Relaxed structures: Cr3Ge2

In Cr3Ge2, one Ge atom in 12 (3-fold site) was replaced by Si or Ga. All runs used one cell of 30 atoms, in which the atoms and the lattice relaxed.

Cr3Ge2 (P-6m2), relaxed in r2SCAN:
{"group": "P-6m2", "cell": {"a": 4.05, "c": 4.815}, "sites": [["Cr", "1e", "2/3", "1/3", 0], ["Cr", "2g", 0, 0, 0.2579], ["Ge", "1c", "1/3", "2/3", 0], ["Ge", "1f", "2/3", "1/3", 0.5]]}

Si substituting for Ge (3-fold site) in Cr3Ge2 (P-6m2), 1 in 12, relaxed in r2SCAN:
{"group": "P-62m", "cell": {"a": 6.994, "c": 9.639}, "sites": [["Cr", "3f", 0, 0.3277, 0], ["Cr", "3g", 0, 0.3334, 0.5], ["Cr", "6i", 0, 0.667, 0.3711], ["Cr", "6i", 0, 0.6681, 0.1283], ["Ge", "1b", 0, 0, 0.5], ["Ge", "2c", "1/3", "2/3", 0], ["Ge", "2d", "1/3", "2/3", 0.5], ["Ge", "6i", 0, 0.3337, 0.2499], ["Si", "1a", 0, 0, 0]]}

Si substituting for Ge (3-fold site) in Cr3Ge2 (P-6m2), 1 in 12, relaxed in PBEsol:
{"group": "P-62m", "cell": {"a": 6.98, "c": 9.538}, "sites": [["Cr", "3f", 0, 0.3283, 0], ["Cr", "3g", 0, 0.3334, 0.5], ["Cr", "6i", 0, 0.667, 0.3706], ["Cr", "6i", 0, 0.668, 0.1287], ["Ge", "1b", 0, 0, 0.5], ["Ge", "2c", "1/3", "2/3", 0], ["Ge", "2d", "1/3", "2/3", 0.5], ["Ge", "6i", 0, 0.3336, 0.2499], ["Si", "1a", 0, 0, 0]]}

Ga substituting for Ge (3-fold site) in Cr3Ge2 (P-6m2), 1 in 12, relaxed in r2SCAN:
{"group": "P-62m", "cell": {"a": 7.026, "c": 9.602}, "sites": [["Cr", "3f", 0, 0.3349, 0], ["Cr", "3g", 0, 0.3333, 0.5], ["Cr", "6i", 0, 0.6641, 0.1287], ["Cr", "6i", 0, 0.6655, 0.3703], ["Ga", "1a", 0, 0, 0], ["Ge", "1b", 0, 0, 0.5], ["Ge", "2c", "1/3", "2/3", 0], ["Ge", "2d", "1/3", "2/3", 0.5], ["Ge", "6i", 0, 0.3294, 0.2495]]}

Ga substituting for Ge (3-fold site) in Cr3Ge2 (P-6m2), 1 in 12, relaxed in PBEsol:
{"group": "P-62m", "cell": {"a": 7.014, "c": 9.494}, "sites": [["Cr", "3f", 0, 0.3348, 0], ["Cr", "3g", 0, 0.3333, 0.5], ["Cr", "6i", 0, 0.6641, 0.1292], ["Cr", "6i", 0, 0.6654, 0.3699], ["Ga", "1a", 0, 0, 0], ["Ge", "1b", 0, 0, 0.5], ["Ge", "2c", "1/3", "2/3", 0], ["Ge", "2d", "1/3", "2/3", 0.5], ["Ge", "6i", 0, 0.3291, 0.2496]]}
